Computed properties of NbSnS4 (P2/m)

The starting structure is that of SnS2 (P-3m1), with half of the Sn replaced by Nb in one ordered arrangement.

The geometry is from PBE+D3(BJ) (VASP, 450 eV cutoff) under symmetry constraints.

Computing times, on virtual CPUs of a shared server
Method | k-points | One run
PBE+D3(BJ) (VASP) | 6×10×6 | 3.8 min on 1 CPU
LAK (VASP) | 6×10×6 | 7.1 min on 2 CPUs
One run is the wall time to compute the 6-atom cell from scratch, at fixed geometry with those k-points, plus any analysis of its bands, orbitals and charges, which differs between methods.

The density of states is a broadened average over interpolated bands, and can be 20% or more from the value at the Fermi level itself. The formation energy's elemental references include the S8 molecule.

The crystal is monoclinic (P2/m). Its primitive cell in fractional coordinates:
a, b, c = 5.597, 3.501, 6.441 Å; α, β, γ = 90°, 90.73°, 90°
S 0.7409 0 0.6875
S 0.2577 0.5 0.8448
S 0.7423 0.5 0.1552
S 0.2591 0 0.3125
Nb 0 0 0
Sn 0 0.5 0.5

Property | PBE+D3(BJ)
Formation energy (eV/atom) | −0.755
Volume per atom (Å³) | 21.04
Density of states within 0.4 eV of E_F (states/eV per atom) | 0.35

It has no band gap in PBE+D3(BJ), and the states at the Fermi level are mainly Nb d and S p.